Computed properties of SrCa2N2 (P-3m1)

This crystal was derived from SrCa2P2 (P-3m1) by replacing P by N.

We optimised the atoms and lattice with plane-wave r2SCAN in VASP, keeping the symmetry. We then ran the hybrid HSE06 (VASP) on the result.

Computing times, on virtual CPUs of a shared Intel Xeon server
Method | k-points | One run
r2SCAN (VASP) | 7×7×4 | not given
GLLB-SC (GPAW) | 7×7×4 | 81 s on 2 CPUs
rMGGAC (VASP) | 7×7×4 | not given
DD-RSH-CAM (VASP) | 4×4×2 | not given
HSE06 (VASP) | 4×4×2 | not given
One run is the wall time to compute the 5-atom cell from scratch, at fixed geometry with those k-points, plus any analysis of its bands, orbitals and charges, which differs between methods. One run of DD-RSH-CAM (VASP) leaves out the run for its permittivity.

A mobility here is the drift mobility that phonons alone allow, with no impurities, defects or alloy disorder; a Hall mobility can be 0.6 to 2 times that. It is from the Boltzmann equation at the r2SCAN geometry, with bands fitted to a separate HSE06 run and spin–orbit coupling added. The phonons and couplings are PBEsol's, as the program for them takes no meta-GGA. The phonons are adjusted to match the speeds of sound and zone-centre vibrations of r2SCAN (VASP), and PBEsol's permittivity is lowered by a rule tuned to measured ones. In tests with r2SCAN the mobility was 0.7 to 1.2 times the highest measured one for the purest crystals (Si, Ge, GaAs and InP). Across 33 crystals this ratio was typically 1.3, as it was with PBEsol, and between 0.8 and 5 in four cases out of five. A change of under about 10% can be numerical. A review of the runs doubts the band gap from rMGGAC (VASP), as the run may have ended in a false, metastable or unconverged electronic or spin state.

The crystal is trigonal (P-3m1). Its primitive cell in fractional coordinates:
a, b, c = 3.984, 3.984, 6.758 Å; α, β, γ = 90°, 90°, 120°
N 0.3333 0.6667 0.7445
N 0.6667 0.3333 0.2555
Ca 0.3333 0.6667 0.3515
Ca 0.6667 0.3333 0.6485
Sr 0 0 0

Property | r2SCAN | HSE06
Band gap (eV) | 2.09 | 2.59
Formation energy (eV/atom) | −0.849 | n/a
Volume per atom (Å³) | 18.58 | n/a
Electron mobility at 300 K (mean over directions), in cm²/(V s) | 156.6 | n/a

In r2SCAN the gap is indirect; the valence edge is mainly N p; the conduction edge is mainly N s and Ca s. GLLB-SC in the program GPAW disagrees on the band gap, giving 3.63 eV.

At 0 K, r2SCAN finds no imaginary vibration at the zone centre.